Hexagonal CuCN2 from first principles

CuCN2 was built from CoCN2 (P63/mmc) by replacing Co by Cu.

Method
Structure relaxed by r2SCAN in our DFT code. Also run on that structure: RPA@r2SCAN (VASP). Relaxed separately: the hybrid HSE06 (our DFT code) and PBEsol (our DFT code).

Computing times, on virtual CPUs of a shared AMD EPYC server
Method | k-points | One run
r2SCAN (our DFT code) | 13×13×4 | 32 s on 1 CPU
PBEsol (our DFT code) | 13×13×4 | 20 s on 1 CPU
MS2 (VASP) | 13×13×4 | not given
r2SCAN-L (VASP) | 13×13×4 | not given
HSE06 (our DFT code) | 12×12×4 | 30 s on 6 CPUs
RPA@r2SCAN (VASP) | n/a | not given
PBEsol+DMFT (w2dynamics) | 18×18×6 | not given
One run is the wall time to compute the 8-atom cell from scratch, at fixed geometry with those k-points, plus any analysis of its bands, orbitals and charges, which differs between methods. The RPA's time for a cell covers about twenty starts of its program, on the primitive cell and several k-meshes, which count as one run. DMFT's k-points and times are for primitive cells, which can have fewer atoms, and one run covers its bands and all the iterations of its loop.

A machine-learned potential finds that this structure, once disturbed, distorts and gains at least 20 meV per atom. The formation energy's elemental references include diamond-cubic C. The RPA's numerical error is about 5 meV per atom in a crystal with a clear gap and 15 in one without (40 in a magnetic metal), or at times three times that, so it doesn't resolve smaller differences. HSE06 tends to make a metal's bands too wide and its moments too large, so a GGA is often nearer to measurement. The density of states is a broadened average over interpolated bands, and can be 20% or more from the value at the Fermi level itself.

Structure
The crystal is hexagonal (P63/mmc). Its primitive cell in extended XYZ format, in Å:
8
Lattice="3.1727 0 0 -1.5864 2.7477 0 0 0 9.2714" pbc="T T T"
C 0 1.832 2.318
C 1.586 0.916 6.954
N 0 1.832 1.088
N 1.586 0.916 8.184
N 1.586 0.916 5.723
N 0 1.832 3.548
Cu 0 0 0
Cu 0 0 4.636

Properties
Property | r2SCAN | HSE06 | PBEsol | RPA@r2SCAN
Formation energy (eV/atom) | 0.309 | 0.530 | 0.358 | 0.483
Volume per atom (Å³) | 10.10 | 10.35 | 9.90 | n/a
Density of states at E_F (states/eV per atom) | 0.70 | 0.48 | 0.71 | n/a
Highest phonon at Γ (cm⁻¹) | n/a | n/a | 1943 | n/a

It has no band gap in r2SCAN, and the states at the Fermi level are mainly Cu d and N p. It has none in HSE06 either. Dynamical mean-field theory (PBEsol+DMFT in w2dynamics; U = 9.4 eV and J = 0.98 eV on Cu d; a static U of 6 eV on N p) describes the paramagnet at 600 K. Such results depend on U and J, and some true Mott insulators stay metals. The paramagnet is a Fermi liquid. It has a mass enhancement of 1.0 and no large unscreened d moment.

Stability
At 0 K, r2SCAN finds it unstable against strain. In r2SCAN it is unstable against its elements.